Relaxed structures: LuVO4

In LuVO4, one Lu atom in 4 was replaced by Ca, Ti or Sr. All runs used one cell of 24 atoms, in which the atoms and the lattice relaxed.

Ca substituting for Lu in LuVO4 (I41/a), 1 in 4, spin-polarized, relaxed in r2SCAN+rVV10:
24
Lattice="-3.5158 -5.5229 0.0237 -3.5158 5.5229 0.0237 -0.0634 0 -7.0449" pbc="T T T"
O -2.381 -0.508 -6.491
O -3.098 2.343 -6.516
Ca -0.934 1.377 -6.158
V -4.45 1.383 -6.135
O -2.287 -3.18 -5.777
O -6.52 -0.508 -5.778
O -4.767 -2.267 -4.68
O -4.044 0.499 -4.691
V -6.181 -1.377 -4.35
Lu -2.675 -1.382 -4.391
O -1.283 0.413 -3.992
O -4.093 3.25 -3.966
O -2.981 -3.259 -3.021
O -5.778 -0.472 -2.918
Lu -4.418 1.387 -2.612
V -0.903 1.374 -2.636
O -3.058 -0.472 -2.306
O -2.341 2.264 -2.227
O -0.523 0.413 -1.28
O -4.744 3.25 -1.258
V -2.656 -1.377 -0.874
Lu -2.646 4.141 -0.857
O -4.07 -2.267 -0.544
O -4.793 0.499 -0.533

Ti substituting for Lu in LuVO4 (I41/a), 1 in 4, spin-polarized, relaxed in r2SCAN+rVV10:
24
Lattice="-3.3989 -5.3942 0.0079 -3.3989 5.3942 0.0079 -0.0932 0 -7.0139" pbc="T T T"
O -2.701 2.084 -6.504
O -2.215 -0.448 -6.398
V -4.33 1.317 -6.127
Ti -0.931 1.309 -6.135
O -6.445 -0.448 -5.856
O -2.56 -3.31 -5.758
O -4.683 -2.202 -4.754
O -4.064 0.41 -4.631
Lu -2.651 -1.354 -4.431
V -6.039 -1.266 -4.386
O -1.248 0.589 -4.257
O -4.017 3.128 -4.109
O -2.953 -3.146 -2.95
O -5.833 -0.406 -2.87
Lu -4.284 1.337 -2.62
V -0.885 1.258 -2.628
O -2.734 -0.406 -2.37
O -2.216 2.249 -2.299
O -4.55 3.128 -1.131
O -0.521 0.589 -0.999
V -2.528 -1.266 -0.855
Lu -5.916 -1.354 -0.81
O -4.503 0.41 -0.61
O -3.884 -2.202 -0.487

Ti substituting for Lu in LuVO4 (I41/a), 1 in 4, spin-polarized, relaxed in HSE06:
24
Lattice="-3.3872 -5.5541 0.0346 -3.3872 5.5541 0.0346 -0.038 0 -7.0452" pbc="T T T"
O -2.535 2.065 -6.475
O -2.141 -0.525 -6.397
Ti -0.88 1.157 -6.156
V -4.267 1.399 -6.121
O -2.612 -3.489 -5.802
O -6.394 -0.525 -5.845
O -4.71 -2.139 -4.601
O -3.991 0.494 -4.647
Lu -2.661 -1.379 -4.428
O -1.188 0.581 -4.258
V -2.674 4.291 -4.35
O -4.016 3.249 -4.083
O -2.946 -3.291 -2.94
O -5.796 -0.4 -2.821
V -0.861 1.273 -2.633
Lu -4.248 1.383 -2.599
O -2.7 -0.4 -2.376
O -2.163 2.263 -2.292
O -4.48 3.249 -1.114
O -0.534 0.581 -1.008
V -2.435 -1.263 -0.882
Lu -5.835 -1.379 -0.77
O -3.787 -2.139 -0.597
O -4.505 0.494 -0.55

Sr substituting for Lu in LuVO4 (I41/a), 1 in 4, spin-polarized, relaxed in r2SCAN+rVV10:
24
Lattice="-3.5311 -5.5974 0.014 -3.5311 5.5974 0.014 -0.0835 0 -7.1047" pbc="T T T"
O -2.45 -0.569 -6.553
O -3.18 2.405 -6.611
V -4.487 1.407 -6.199
Sr -0.956 1.395 -6.213
O -2.263 -3.192 -5.801
O -6.524 -0.569 -5.845
O -4.793 -2.262 -4.672
O -4.043 0.541 -4.745
V -6.216 -1.386 -4.385
Lu -2.696 -1.405 -4.422
O -1.3 0.371 -3.98
O -4.102 3.312 -3.974
O -3.007 -3.337 -3.074
O -5.791 -0.467 -2.95
V -0.914 1.377 -2.661
Lu -4.445 1.413 -2.647
O -3.099 -0.467 -2.343
O -2.352 2.261 -2.233
O -0.528 0.371 -1.341
O -4.788 3.312 -1.32
V -2.675 -1.386 -0.908
Lu -2.664 4.192 -0.885
O -4.097 -2.262 -0.622
O -4.848 0.541 -0.548
